Relaxed structures: Mg2InN

Films of Mg2InN with (11-20) faces were cut to different thicknesses. Each has the bulk's composition, and bare surfaces. Indices refer to the conventional cell of the ordered crystal (R-3m). The in-plane lattice was held at the bulk's, and all atoms relaxed.

Mg2InN (R-3m), relaxed in PBEsol:
{"group": "R-3m", "cell": {"a": 3.215, "c": 22.511}, "sites": [["In", "3a", 0, 0, 0], ["Mg", "6c", 0, 0, 0.2124], ["N", "3b", 0, 0, 0.5]]}

Mg2InN (R-3m), relaxed in r2SCAN+D3(BJ)-ATM:
{"group": "R-3m", "cell": {"a": 3.207, "c": 22.491}, "sites": [["In", "3a", 0, 0, 0], ["Mg", "6c", 0, 0, 0.2121], ["N", "3b", 0, 0, 0.5]]}

The (11-20) surface of Mg2InN (R-3m), 4.8 Å film, relaxed in r2SCAN:
12
Lattice="7.7774 0.0104 0 -1.3397 5.4124 0 0 0 16.2157" pbc="T T F"
In -0.67 2.706 6.411
N 3.889 0.005 6.576
Mg 2.424 1.342 6.595
Mg 4.013 4.08 6.595
In 0 0 8.108
Mg 4.677 1.181 8.108
N 3.219 2.711 8.108
Mg 1.761 4.242 8.108
N 3.889 0.005 9.64
Mg 2.424 1.342 9.62
Mg 4.013 4.08 9.62
In -0.67 2.706 9.805

The (11-20) surface of Mg2InN (R-3m), 4.8 Å film, relaxed in PBEsol:
12
Lattice="7.7295 0.0007 0 -1.3381 5.4062 0 0 0 16.2157" pbc="T T F"
In -0.669 2.703 6.442
N 3.865 0 6.569
Mg 2.397 1.344 6.588
Mg 3.994 4.063 6.588
In 0 0 8.108
Mg 4.66 1.176 8.108
N 3.196 2.703 8.108
Mg 1.731 4.23 8.108
N 3.865 0 9.646
Mg 2.397 1.344 9.628
Mg 3.994 4.063 9.628
In -0.669 2.703 9.773

The (11-20) surface of Mg2InN (R-3m), 4.8 Å film, relaxed in r2SCAN+D3(BJ)-ATM:
12
Lattice="7.7231 0.0043 0 -1.3345 5.3916 0 0 0 16.2157" pbc="T T F"
In -0.667 2.696 6.409
N 3.862 0.002 6.572
Mg 2.398 1.338 6.595
Mg 3.991 4.058 6.595
In 0 0 8.108
Mg 4.649 1.173 8.108
N 3.194 2.698 8.108
Mg 1.74 4.223 8.108
N 3.862 0.002 9.644
Mg 2.398 1.338 9.621
Mg 3.991 4.058 9.621
In -0.667 2.696 9.807

The (11-20) surface of Mg2InN (R-3m), 6.4 Å film, relaxed in r2SCAN:
16
Lattice="7.7774 0.0104 0 -1.3397 5.4124 0 0 0 17.8235" pbc="T T F"
N 3.889 0.005 6.626
Mg 2.444 1.35 6.626
Mg 3.994 4.072 6.626
In -0.67 2.706 6.936
In 0 0 7.791
N 3.219 2.711 8.017
Mg 4.679 1.179 8.112
Mg 1.759 4.244 8.112
Mg 2.429 1.538 9.711
Mg 4.009 3.885 9.711
N 3.889 0.005 9.807
In -0.67 2.706 10.033
In 0 0 10.888
Mg 4.664 1.366 11.198
N 3.219 2.711 11.197
Mg 1.774 4.056 11.198

The (11-20) surface of Mg2InN (R-3m), 6.4 Å film, relaxed in PBEsol:
16
Lattice="7.7295 0.0007 0 -1.3381 5.4062 0 0 0 17.8235" pbc="T T F"
N 3.865 0 6.616
Mg 2.416 1.35 6.619
Mg 3.975 4.057 6.619
In -0.669 2.703 6.924
In 0 0 7.819
N 3.196 2.703 8.017
Mg 4.661 1.17 8.117
Mg 1.73 4.237 8.117
Mg 2.399 1.533 9.707
Mg 3.992 3.873 9.707
N 3.865 0 9.807
In -0.669 2.703 10.004
In 0 0 10.899
Mg 4.645 1.354 11.205
N 3.196 2.703 11.208
Mg 1.747 4.053 11.205

The (11-20) surface of Mg2InN (R-3m), 6.4 Å film, relaxed in r2SCAN+D3(BJ)-ATM:
16
Lattice="7.7231 0.0043 0 -1.3345 5.3916 0 0 0 17.8235" pbc="T T F"
N 3.862 0.002 6.623
Mg 2.417 1.346 6.628
Mg 3.971 4.05 6.628
In -0.667 2.696 6.912
In 0 0 7.819
N 3.194 2.698 8.021
Mg 4.651 1.17 8.115
Mg 1.737 4.226 8.115
Mg 2.405 1.53 9.708
Mg 3.984 3.866 9.708
N 3.862 0.002 9.803
In -0.667 2.696 10.005
In 0 0 10.912
Mg 4.638 1.354 11.196
N 3.194 2.698 11.201
Mg 1.75 4.042 11.196

The (11-20) surface of Mg2InN (R-3m), 8.0 Å film, relaxed in r2SCAN:
20
Lattice="7.7774 0.0104 0 -1.3397 5.4124 0 0 0 19.4314" pbc="T T F"
N 3.889 0.005 6.587
Mg 2.426 1.343 6.638
Mg 4.012 4.08 6.638
In -0.67 2.706 6.661
In 0 0 8.073
Mg 4.673 1.167 8.098
N 3.219 2.711 8.058
Mg 1.764 4.256 8.098
N 3.889 0.005 9.716
Mg 2.45 1.543 9.716
In -0.67 2.706 9.716
Mg 3.987 3.88 9.716
Mg 4.673 1.167 11.333
Mg 1.764 4.256 11.333
In 0 0 11.358
N 3.219 2.711 11.373
N 3.889 0.005 12.844
Mg 2.426 1.343 12.793
In -0.67 2.706 12.771
Mg 4.012 4.08 12.793

The (11-20) surface of Mg2InN (R-3m), 8.0 Å film, relaxed in PBEsol:
20
Lattice="7.7295 0.0007 0 -1.3381 5.4062 0 0 0 19.4314" pbc="T T F"
N 3.865 0 6.576
Mg 2.398 1.342 6.632
Mg 3.994 4.065 6.632
In -0.669 2.703 6.67
In 0 0 8.086
Mg 4.655 1.161 8.1
N 3.196 2.703 8.057
Mg 1.737 4.246 8.1
N 3.865 0 9.716
Mg 2.418 1.536 9.716
In -0.669 2.703 9.716
Mg 3.973 3.871 9.716
In 0 0 11.345
Mg 4.655 1.161 11.331
Mg 1.737 4.246 11.331
N 3.196 2.703 11.375
Mg 2.398 1.342 12.799
In -0.669 2.703 12.762
Mg 3.994 4.065 12.799
N 3.865 0 12.856

The (11-20) surface of Mg2InN (R-3m), 8.0 Å film, relaxed in r2SCAN+D3(BJ)-ATM:
20
Lattice="7.7231 0.0043 0 -1.3345 5.3916 0 0 0 19.4314" pbc="T T F"
N 3.862 0.002 6.587
Mg 2.4 1.339 6.642
Mg 3.988 4.057 6.642
In -0.667 2.696 6.665
In 0 0 8.084
Mg 4.645 1.159 8.103
N 3.194 2.698 8.063
Mg 1.744 4.237 8.103
N 3.862 0.002 9.716
Mg 2.425 1.534 9.716
In -0.667 2.696 9.716
Mg 3.964 3.861 9.716
In 0 0 11.347
Mg 4.645 1.159 11.328
Mg 1.744 4.237 11.328
N 3.194 2.698 11.369
N 3.862 0.002 12.844
Mg 2.4 1.339 12.789
In -0.667 2.696 12.766
Mg 3.988 4.057 12.789

The (11-20) surface of Mg2InN (R-3m), 9.6 Å film, relaxed in r2SCAN:
24
Lattice="7.7774 0.0104 0 -1.3397 5.4124 0 0 0 21.0392" pbc="T T F"
N 3.889 0.005 6.612
Mg 2.439 1.356 6.634
In -0.67 2.706 6.627
Mg 3.999 4.067 6.634
N 3.219 2.711 8.045
In 0 0 8.123
Mg 4.676 1.171 8.117
Mg 1.761 4.252 8.117
Mg 2.451 1.554 9.711
Mg 3.987 3.869 9.711
N 3.889 0.005 9.753
In -0.67 2.706 9.755
In 0 0 11.284
Mg 4.656 1.163 11.328
N 3.219 2.711 11.286
Mg 1.781 4.26 11.328
Mg 2.431 1.546 12.923
In -0.67 2.706 12.916
Mg 4.006 3.877 12.923
N 3.889 0.005 12.995
In 0 0 14.412
Mg 4.669 1.361 14.405
N 3.219 2.711 14.428
Mg 1.769 4.062 14.405

The (11-20) surface of Mg2InN (R-3m), 9.6 Å film, relaxed in PBEsol:
24
Lattice="7.7295 0.0007 0 -1.3381 5.4062 0 0 0 21.0392" pbc="T T F"
N 3.865 0 6.6
Mg 2.411 1.354 6.628
Mg 3.981 4.053 6.628
In -0.669 2.703 6.654
N 3.196 2.703 8.042
In 0 0 8.132
Mg 4.657 1.164 8.119
Mg 1.734 4.243 8.119
Mg 2.419 1.546 9.711
Mg 3.972 3.861 9.711
N 3.865 0 9.753
In -0.669 2.703 9.764
In 0 0 11.275
Mg 4.641 1.158 11.329
N 3.196 2.703 11.287
Mg 1.75 4.249 11.329
Mg 2.403 1.54 12.92
In -0.669 2.703 12.907
Mg 3.988 3.867 12.92
N 3.865 0 12.997
In 0 0 14.385
Mg 4.65 1.35 14.412
N 3.196 2.703 14.44
Mg 1.742 4.057 14.412

The (11-20) surface of Mg2InN (R-3m), 9.6 Å film, relaxed in r2SCAN+D3(BJ)-ATM:
24
Lattice="7.7231 0.0043 0 -1.3345 5.3916 0 0 0 21.0392" pbc="T T F"
N 3.862 0.002 6.613
Mg 2.413 1.351 6.641
In -0.667 2.696 6.63
Mg 3.976 4.045 6.641
In 0 0 8.137
Mg 4.647 1.163 8.124
N 3.194 2.698 8.052
Mg 1.741 4.233 8.124
Mg 2.426 1.545 9.714
Mg 3.963 3.851 9.714
N 3.862 0.002 9.754
In -0.667 2.696 9.755
In 0 0 11.284
Mg 4.63 1.156 11.325
N 3.194 2.698 11.285
Mg 1.759 4.24 11.325
Mg 2.409 1.537 12.915
In -0.667 2.696 12.902
Mg 3.98 3.859 12.915
N 3.862 0.002 12.987
In 0 0 14.409
Mg 4.643 1.349 14.398
N 3.194 2.698 14.426
Mg 1.745 4.047 14.398
